Relaxed structures: PbF2

The outermost plane of Pb on both faces of a (001) film of PbF2 was replaced by Sr, Cd or Sn. The film has 12 atoms in its cell. They relaxed, at the in-plane lattice that an earlier step gave it.

A (001) film of PbF2, about 8 Å thick, relaxed in PBEsol (Quantum ESPRESSO):
12
Lattice="6.395 0 0 0 3.8574 0 0 0 19.1633" pbc="T T F"
F 3.221 2.893 6.64
Pb 1.72 0.964 6.942
F 5.568 0.964 7.201
F 0.917 2.893 8.17
Pb 4.825 2.893 8.401
F 2.934 0.964 8.849
F 6.131 0.964 10.314
Pb 1.628 2.893 10.762
F 4.115 2.893 10.993
F 2.371 0.964 11.962
Pb 4.918 0.964 12.221
F 0.023 2.893 12.523

A (001) film of PbF2, about 8 Å thick, with Sr for the outermost Pb, relaxed in PBEsol (Quantum ESPRESSO) (doubtful):
12
Lattice="6.395 0 0 0 3.8574 0 0 0 18.8762" pbc="T T F"
F 2.95 2.893 6.4
F 5.653 0.964 6.81
Sr 1.642 0.964 7.038
Pb 4.754 2.893 8.1
F 0.911 2.893 8.27
F 3.275 0.964 8.729
F 0.078 0.964 10.148
F 4.108 2.893 10.606
Pb 1.557 2.893 10.776
Sr 4.839 0.964 11.838
F 2.455 0.964 12.067
F 6.148 2.893 12.477

A (001) film of PbF2, about 8 Å thick, with Cd for the outermost Pb, relaxed in PBEsol (Quantum ESPRESSO):
12
Lattice="6.395 0 0 0 3.8574 0 0 0 18.8762" pbc="T T F"
F 2.68 2.893 6.565
F 5.897 0.964 6.807
Cd 1.594 0.964 7.311
Pb 4.726 2.893 7.953
F 0.918 2.893 8.509
F 3.369 0.964 8.581
F 0.172 0.964 10.295
F 4.116 2.893 10.367
Pb 1.528 2.893 10.923
Cd 4.791 0.964 11.565
F 2.7 0.964 12.069
F 5.878 2.893 12.312

A (001) film of PbF2, about 8 Å thick, with Sn for the outermost Pb, relaxed in PBEsol (Quantum ESPRESSO):
12
Lattice="6.395 0 0 0 3.8574 0 0 0 18.8762" pbc="T T F"
F 3.216 2.893 6.59
Sn 1.762 0.964 6.817
F 5.58 0.964 7.13
F 0.93 2.893 7.943
Pb 4.867 2.893 8.27
F 2.83 0.964 8.655
F 6.028 0.964 10.222
Pb 1.669 2.893 10.606
F 4.127 2.893 10.933
F 2.383 0.964 11.746
Sn 4.959 0.964 12.059
F 0.019 2.893 12.286
